Mn2WO6 (Cmce)

The starting structure is that of Bi2MoO6 (Cmce), with Bi replaced by Mn, and Mo replaced by W.

Method
VASP relaxed the atoms and the lattice in PBE+U, with PBE PAW potentials (O, Mn_pv, W_sv), a 520 eV cutoff, Gaussian smearing of 0.05 eV, U = 3.9 eV on Mn d, U = 6.2 eV on W d and 5×5×5 k-points along the computed cell's own vectors. r2SCAN was run once at that geometry, with no U, from the same starting spins. The spins are collinear and spin–orbit coupling is left out, so no moment has an orbital part. An atom's moment is the part within a sphere round it, so the atoms' moments needn't add up to the cell's. In a test, such moments on V to Ni lay typically 0.2 to 0.4 μB from measured ordered moments. In a test, a search of spin orders like the one below ended with antiparallel spins for three in four known antiferromagnets, and with parallel ones for seven in eight ferromagnets.

Computing times, on virtual CPUs of a shared Intel Xeon server
Method | k-points | Work | Runs | Total CPU time
PBE+U (VASP) | 5×5×5 | 1 cell of 18 atoms, relaxed | 5 | 2 h
r2SCAN (VASP) | 5×5×5 | 1 cell of 18 atoms, fixed geometry | 1 | 40 min
A total includes any relaxation, mostly from another method's geometry, and further runs for band edges, spin states, other properties or references, whose cells and meshes can differ.

A machine-learned potential finds that the relaxed structure, once disturbed, distorts and gains about 86 meV per atom or more. In a metal, r2SCAN tends to overstate moments. The PBE+U formation energy is against the pure elements, each relaxed by the same method but with no U on Mn or W. It includes the fitted corrections of Wang et al. (2021) that the Materials Project uses: −0.687 eV for each O, −1.668 eV for each Mn and −4.438 eV for each W. In a test on known compounds, such values lay typically 0.05 eV per atom from measured enthalpies, and over 0.18 in one case of ten. It doesn't show whether the crystal is stable against other compounds.

Results
Net spin moment of the 18-atom cell: PBE+U gives 16.00 μB, r2SCAN gives 16.00 μB
Formation energy: PBE+U gives −1.914 eV/atom
Volume: PBE+U gives 11.54 Å³ per atom

In PBE+U the state given has parallel spins, and no gap or one of under 0.1 eV. Its spins started with sizes of 5 μB on Mn and 0.6 μB on W. The crystal was first relaxed from a start with parallel spins, and two other patterns of signs were then tried at that geometry. The first state is the one given. The nearest other had antiparallel spins that cancel, and lay 110 meV per atom of Mn above it. An order that wasn't tried may lie lower. The relaxation kept the symmetry of the atoms and their starting spins. Any distortions of under 0.02 Å were then averaged out.

Structure
The crystal is orthorhombic, Cmce (No. 64), with a = 5.435 Å, b = 15.348 Å, c = 4.978 Å. These and the sites are of the conventional cell, and the computed one has 18 atoms.

Element | Site | Position | Spin moment in PBE+U (μB) | Spin moment in r2SCAN (μB)
O | 8f | 0, 0.3926, 0.3164 | −0.06 | 0.00
O | 8e | 1/4, 0.2335, 1/4 | −0.25 | −0.14
O | 8e | 1/4, 0.0456, 1/4 | −0.01 | 0.01
Mn | 8f | 0, 0.3080, 0.0194 | 4.16 | 3.94
W | 4a | 0, 0, 0 | 0.09 | 0.08